Computed properties of Sc2HfNiCu2Al3 (Cm)

Sc2HfNiCu2Al3 was modelled from Sc2HfNiCu2Al3 (Amm2) by rearranging the Sc and Hf atoms into a pattern of space group Cm.

Structure relaxed by r2SCAN in the program VASP. Relaxed separately: PBEsol (VASP).

Computing times, on virtual CPUs of a shared Intel Xeon server
Method | k-points | One run
r2SCAN (VASP) | 5×5×5 | 7.4 min on 16 CPUs
PBEsol (VASP) | 5×5×5 | 2.8 min on 12 CPUs
One run is the wall time to compute the 18-atom cell from scratch, at fixed geometry with those k-points, plus any analysis of its bands, orbitals and charges, which differs between methods.

The properties listed below are for a state with no moment on Ni. The density of states is a broadened average over interpolated bands, and can be 20% or more from the value at the Fermi level itself. The k-mesh alone can make changes of about 3% in the density of states, so its trend here is hardly resolved.

data_Sc2HfNiCu2Al3
_symmetry_space_group_name_H-M 'Cm'
_symmetry_Int_Tables_number 8
_cell_length_a 13.788
_cell_length_b 7.022
_cell_length_c 6.901
_cell_angle_alpha 90
_cell_angle_beta 119.93
_cell_angle_gamma 90
loop_
_atom_site_label
_atom_site_fract_x
_atom_site_fract_y
_atom_site_fract_z
Al1 0.4998 0.2397 0.0381
Al2 0.1228 0.2471 0.7898
Al3 0.3772 0.2566 0.5457
Sc1 0.7049 0 0.191
Sc2 0.2034 0 0.2061
Sc3 0.2938 0 0.7823
Hf1 0.7988 0 0.8012
Ni1 0.9996 0 0.8037
Ni2 0.499 0 0.7791
Cu1 0.167 0.2721 0.4593
Cu2 0.3338 0.2421 0.1238
Sc4 0.0017 0 0.3776
Hf2 0.4979 0 0.3885

Formation energy (eV/atom): r2SCAN gives −0.552, PBEsol gives −0.526
Volume per atom (Å³): r2SCAN gives 16.09, PBEsol gives 15.85
Density of states within 0.4 eV of E_F (states/eV per atom): r2SCAN gives 0.46, PBEsol gives 0.53

It has no band gap in r2SCAN. r2SCAN in the program GPAW has no result, as it didn't converge within the allowed steps. PBEsol in the program GPAW has no result, as it didn't converge within the allowed steps.